Cs2InCrI3Cl3 (Fmm2)

This crystal was modelled from Cs2InCrBr6 (Fm-3m) by replacing Br by Cl, then replacing 50% of the Cl by I in an ordered pattern.

We optimised the atoms and lattice with plane-wave HSE06 in our DFT code, keeping the symmetry. For comparison we relaxed it with r2SCAN (our DFT code) and the machine-learned potential MACE-MPA-0.

Computing times, on virtual CPUs of a shared AMD EPYC server
Method | k-points | One run
HSE06 (our DFT code) | 4×4×4 | 2.4 min on 8 CPUs
HSE06 (VASP) | 2×2×2 | not given
r2SCAN (our DFT code) | 4×4×4 | 2.8 min on 2 CPUs
TPSS (VASP) | 4×4×4 | not given
HISS (our DFT code) | 2×2×2 | 2.5 min on 2 CPUs
MACE-MPA-0 | n/a | 1.2 s on 1 CPU
PBEsol+DMFT (w2dynamics) | 6×6×6 | not given
One run is the wall time to compute the 10-atom cell from scratch, at fixed geometry with those k-points, plus any analysis of its bands, orbitals and charges, which differs between methods. Semilocal runs correct the energies, forces and stresses of HSE06 (VASP) for a coarse k-mesh, and a single run's time leaves them out. DMFT's k-points and times are for primitive cells, which can have fewer atoms, and one run covers its bands and all the iterations of its loop.

A machine-learned potential finds that this structure, once disturbed, distorts and gains at least 7 meV per atom. Spin-orbit coupling is left out of the properties listed below, though the crystal holds I. The formation energy's elemental references include the I2 molecule. Bulk Cs2InCrI3Cl3 was computed with parallel spins. At its relaxed geometry under PBEsol, the lower of two antiparallel starts ends within 15 meV per magnetic atom, so the true order is left open.

The crystal is orthorhombic (Fmm2). Its primitive cell in extended XYZ format, in Å:
10
Lattice="0 5.7979 6.0588 5.4305 0 6.0588 5.4305 5.7979 0" pbc="T T T"
Cr 5.431 5.674 6.059
Cl 3.081 5.696 6.059
Cl 7.78 5.696 6.059
Cl 5.431 3.313 6.059
I 5.431 8.462 6.059
I 5.431 5.753 3.278
I 5.431 5.753 8.84
In 5.431 0.197 6.059
Cs 2.715 2.92 3.029
Cs 8.146 8.717 9.088

Property | Method and value
Band gap (eV) | HSE06 gives 1.43, r2SCAN gives 0.82
Formation energy (eV/atom) | HSE06 gives −1.375, r2SCAN gives −1.487, MACE-MPA-0 gives −1.289
Spin moment per atom (μB) | HSE06 gives 0.30, r2SCAN gives 0.30
Volume per atom (Å³) | HSE06 gives 38.15, r2SCAN gives 37.05, MACE-MPA-0 gives 39.22

In HSE06 the valence edge is mainly In s and I p; the conduction edge is mainly Cr d. Dynamical mean-field theory (PBEsol+DMFT in w2dynamics; U = 5.7 eV and J = 0.7 eV on Cr d; a static U of 4 eV on Cl p and 3 eV on I p) describes the paramagnet at 600 K. Such results depend on U and J, and a gap is typically 0.6 eV off. The paramagnet is an insulator, whose states are 13% Cr d just below the gap and 48% just above. It has a gap of about 0.9 eV and unscreened d moments of up to 3.3 μB.

At 0 K, PBEsol in our DFT code finds it unstable, with imaginary vibration at the zone centre (down to 27i cm⁻¹).